Relaxed structures: NaTlO2

In NaTlO2, every Na atom was replaced by K or Rb. Each began in the structure of NaTlO2, and the atoms and the lattice relaxed within its symmetry.

NaTlO2 (R-3m), relaxed in LDA (GPAW):
{"group": "R-3m", "cell": {"a": 3.324, "c": 16.117}, "sites": [["Na", "3b", 0, 0, 0.5], ["O", "6c", 0, 0, 0.2576], ["Tl", "3a", 0, 0, 0]]}

KTlO2 (R-3m), relaxed in PBEsol (Quantum ESPRESSO):
{"group": "R-3m", "cell": {"a": 3.445, "c": 18.144}, "sites": [["K", "3b", 0, 0, 0.5], ["O", "6c", 0, 0, 0.2673], ["Tl", "3a", 0, 0, 0]]}

KTlO2 (R-3m), relaxed in LDA (CP2K):
{"group": "R-3m", "cell": {"a": 3.432, "c": 17.825}, "sites": [["K", "3b", 0, 0, 0.5], ["O", "6c", 0, 0, 0.2664], ["Tl", "3a", 0, 0, 0]]}

RbTlO2 (R-3m), relaxed in LDA (GPAW):
{"group": "R-3m", "cell": {"a": 3.433, "c": 18.71}, "sites": [["O", "6c", 0, 0, 0.2712], ["Rb", "3b", 0, 0, 0.5], ["Tl", "3a", 0, 0, 0]]}

RbTlO2 (R-3m), relaxed in r2SCAN (VASP):
{"group": "R-3m", "cell": {"a": 3.489, "c": 19.207}, "sites": [["O", "6c", 0, 0, 0.2719], ["Rb", "3b", 0, 0, 0.5], ["Tl", "3a", 0, 0, 0]]}
